Crystal record: Hf2VS5Te (P3m1)

Hf2VS5Te was built from Hf2TaS5Te (P3m1; itself made from HfS2 by substitution) by replacing Ta by V.

Method
r2SCAN+rVV10: meta-GGA DFT (our DFT code), gave the structure
rVV10: plane-wave DFT (our DFT code), relaxed for itself

Computing times, on virtual CPUs of a shared Intel Xeon server
Method | k-points | One run
r2SCAN+rVV10 (our DFT code) | 10×10×2 | 2 min on 2 CPUs
rVV10 (our DFT code) | 10×10×2 | 2.4 min on 1 CPU
r2SCAN (our DFT code) | 10×10×2 | 2.5 min on 1 CPU
PBEsol+DMFT (w2dynamics) | 10×10×2 | not given
One run is the wall time to compute the 9-atom cell from scratch, at fixed geometry with those k-points, plus any analysis of its bands, orbitals and charges, which differs between methods. DMFT's k-points and times are for primitive cells, which can have fewer atoms, and one run covers its bands and all the iterations of its loop.

A machine-learned potential finds that this structure, once disturbed, distorts and gains at least 12 meV per atom. r2SCAN+rVV10 tends to overstate a metal's moments. The formation energy's elemental references include the S8 molecule. The density of states is a broadened average over interpolated bands, and can be 20% or more from the value at the Fermi level itself. Bulk Hf2VS5Te was computed with parallel spins. At its relaxed geometry under rVV10, the lower of two antiparallel starts ends within 15 meV per magnetic atom, so the true order is left open.

Structure
The crystal is trigonal (P3m1). Its primitive cell in extended XYZ format, in Å:
9
Lattice="-1.7924 3.1045 0 -1.7924 -3.1045 0 0 0 17.7125" pbc="T T T"
S -1.792 1.035 4.327
S -1.792 -1.035 1.415
S -1.792 1.035 10.213
S -1.792 -1.035 7.244
S -1.792 1.035 16.553
Te -1.792 -1.035 13.582
Hf 0 0 5.775
Hf 0 0 11.6
V 0 0 0.142

Stability
At 0 K, r2SCAN+rVV10 finds a vibration that is very soft or unstable.

Properties
Method | Formation energy (eV/atom) | Spin moment per atom (μB) | Volume per atom (Å³) | Density of states at E_F (states/eV per atom)
r2SCAN+rVV10 | −1.402 | 0.13 | 21.90 | 0.34
rVV10 | −1.235 | 0.13 | 22.38 | 0.39

It has no band gap in r2SCAN+rVV10, and the states at the Fermi level are mainly V d and S p. The hybrid HSE06 in the program VASP has no result, as it failed a test of convergence. Dynamical mean-field theory (PBEsol+DMFT in w2dynamics; U = 4.9 eV and J = 0.64 eV on V d; a static U of 3 eV on S p and 2 eV on Te p) describes the paramagnet at 600 K. Such results depend on U and J, and some true Mott insulators stay metals. The paramagnet is a metal whose quasiparticles are damped, so its mass enhancement is rough. It has a mass enhancement of 2.2 and unscreened d moments of up to 1.2 μB.